Relaxed structures: Ti3AlC

In Ti3AlC, every C atom was replaced by B, N or Si. Each began in the structure of Ti3AlC, and the atoms and the lattice relaxed within its symmetry.

Ti3AlB (Pm-3m), relaxed in PBE (VASP):
{"group": "Pm-3m", "cell": {"a": 4.269}, "sites": [["Al", "1a", 0, 0, 0], ["B", "1b", 0.5, 0.5, 0.5], ["Ti", "3c", 0, 0.5, 0.5]]}

Ti3AlB (Pm-3m), held on the lattice of Ti3AlC, relaxed in PBE (VASP):
{"group": "Pm-3m", "cell": {"a": 4.179}, "sites": [["Al", "1a", 0, 0, 0], ["B", "1b", 0.5, 0.5, 0.5], ["Ti", "3c", 0, 0.5, 0.5]]}
